Relaxed structures: Sn2S3Se

In a sheet of Sn2S3Se, every Sn atom was replaced by Ge or Mo. Each began in the structure of Sn2S3Se, and the atoms and the in-plane lattice relaxed within its symmetry.

A sheet of Sn2S3Se, relaxed in LDA (VASP):
6
Lattice="6.3318 0 0 0 3.6589 0 0 0 16.1012" pbc="T T F"
S 2.108 0 6.515
S 5.277 1.829 6.507
Sn 6.322 0 7.967
Sn 3.175 1.829 7.973
S 4.227 0 9.423
Se 1.051 1.829 9.59

A sheet of Ge2S3Se, relaxed in LDA (VASP):
6
Lattice="5.9141 0 0 0 3.4126 0 0 0 15.9237" pbc="T T F"
S 1.97 0 6.517
S 4.925 1.706 6.502
Ge 5.897 0 7.881
Ge 2.971 1.706 7.89
S 3.956 0 9.256
Se 0.98 1.706 9.422

A sheet of Mo2S3Se, relaxed in LDA (VASP):
6
Lattice="5.6469 0 0 0 3.1396 0 0 0 16.0665" pbc="T T F"
S 1.877 0 6.243
S 4.683 1.57 6.638
Mo 2.534 1.57 7.882
Mo 0.277 0 8.024
S 3.794 0 9.254
Se 0.953 1.57 9.838

A sheet of Mo2S3Se, held on the lattice of Sn2S3Se, relaxed in LDA (VASP):
6
Lattice="6.3314 0 0 0 3.6601 0 0 0 16.1012" pbc="T T F"
S 2.062 0 6.46
S 5.299 1.83 6.995
Mo 2.871 1.83 7.914
Mo 0.292 0 8.021
S 4.215 0 8.929
Se 1.089 1.83 9.655
